Trigonal Ti2MoCN2 from first principles

The starting structure is that of TiN (Fm-3m), with 1/3 of the N replaced by C and 1/3 of the Ti replaced by Mo in one ordered arrangement.

VASP relaxed the cell in PBEsol, with PBE PAW potentials (C, N, Ti_sv, Mo_sv), a 520 eV cutoff, Gaussian smearing of 0.1 eV. A copy was also relaxed with the machine-learned potential PET-MAD-S 1.6.

Computing times, on virtual CPUs of a shared server
Method | k-points | One run
PBEsol (VASP) | 14×14×5 | 3.9 min on 1 CPU
LAK (VASP) | 14×14×5 | 12 min on 1 CPU
PET-MAD-S 1.6 | n/a | under 1 s on 1 CPU
One run is the wall time to compute the 6-atom cell from scratch, at fixed geometry with those k-points, plus any analysis of its bands, orbitals and charges, which differs between methods.

A machine-learned potential finds that this structure, once disturbed, distorts and gains at least 17 meV per atom. The density of states is a broadened average over interpolated bands, and can be 20% or more from the value at the Fermi level itself. The formation energy's elemental references include diamond-cubic C.

The crystal is trigonal (P3m1). Its primitive cell in fractional coordinates:
a, b, c = 2.998, 2.998, 7.433 Å; α, β, γ = 90°, 90°, 120°
C 0.3333 0.6667 0.1627
N 0 0 0.5134
N 0.6667 0.3333 0.8314
Ti 0 0 0.9994
Ti 0.3333 0.6667 0.6661
Mo 0.6667 0.3333 0.3269

At 0 K, PET-MAD-S 1.6 finds it unstable, with imaginary vibration in a supercell of 24 atoms (down to 241i cm⁻¹).

Formation energy (eV/atom): PBEsol gives −1.214, PET-MAD-S 1.6 gives −1.252
Volume per atom (Å³): PBEsol gives 9.65, PET-MAD-S 1.6 gives 9.91
Bulk modulus (GPa): PET-MAD-S 1.6 gives 269
Density of states at E_F (states/eV per atom): PBEsol gives 0.45

It has no band gap in PBEsol, and the states at the Fermi level are mainly Ti d and Mo d.